Triclinic MgLa2FeSeS5 from first principles

MgLa2FeSeS5 was built from MgLa2FeO6 (R-3) by replacing O by S, then replacing 16.7% of the S by Se in an ordered pattern.

How was it computed?
Structure relaxed by PBEsol in the program VASP. Relaxed separately: the machine-learned potential MACE-MPA-0.

Computing times, on virtual CPUs of a shared AMD EPYC server
Method | k-points | One run
PBEsol (VASP) | 6×6×6 | not given
HSE06 (VASP) | 3×3×3 | not given
MACE-MPA-0 | n/a | under 1 s on 1 CPU
PBEsol+DMFT (w2dynamics) | 6×6×6 | 26 min on 8 CPUs
One run is the wall time to compute the 10-atom cell from scratch, at fixed geometry with those k-points, plus any analysis of its bands, orbitals and charges, which differs between methods. DMFT's k-points and times are for primitive cells, which can have fewer atoms, and one run covers its bands and all the iterations of its loop.

The formation energy's elemental references include the S8 molecule. The density of states is a broadened average over interpolated bands, and can be 20% or more from the value at the Fermi level itself. The spins were started parallel, and another order may lie lower.

Where are the atoms?
The crystal is triclinic (P1). Its primitive cell in extended XYZ format, in Å:
10
Lattice="3.5237 1.9667 4.8967 -3.2888 1.7828 4.8053 -0.041 -4.1689 5.0155" pbc="T T T"
Se -1.203 -1.739 8.547
S 1.339 1.349 6.137
S 2.01 -0.651 8.533
S -1.778 0.256 6.113
S -0.425 1.555 8.675
S 0.628 -2.032 6.13
Mg 3.431 1.953 4.933
Fe 0.143 -0.156 7.295
La 0.075 -0.28 3.806
La 0.176 -0.175 10.955

What is known of its stability?
At 0 K, MACE-MPA-0 finds no imaginary vibration in a supercell of 80 atoms.

What does the calculation predict?
Property | PBEsol | MACE-MPA-0
Formation energy (eV/atom) | −1.379 | −1.332
Spin moment per atom (μB) | 0.16 | n/a
Volume per atom (Å³) | 20.16 | 21.32
Bulk modulus (GPa) | n/a | 59
Density of states within 0.4 eV of E_F (states/eV per atom) | 0.47 | n/a

It has no band gap in PBEsol, and the states at the Fermi level are mainly Fe d. Dynamical mean-field theory (PBEsol+DMFT in w2dynamics; U = 6.6 eV and J = 0.82 eV on Fe d; a static U of 3 eV on S p and 3 eV on Se p; no 4f states) describes the paramagnet at 600 K. Such results depend on U and J, and some true Mott insulators stay metals. The paramagnet is a metal whose quasiparticles are damped, so its mass enhancement is rough. It has a mass enhancement of 3.0 and unscreened d moments of up to 1.5 μB.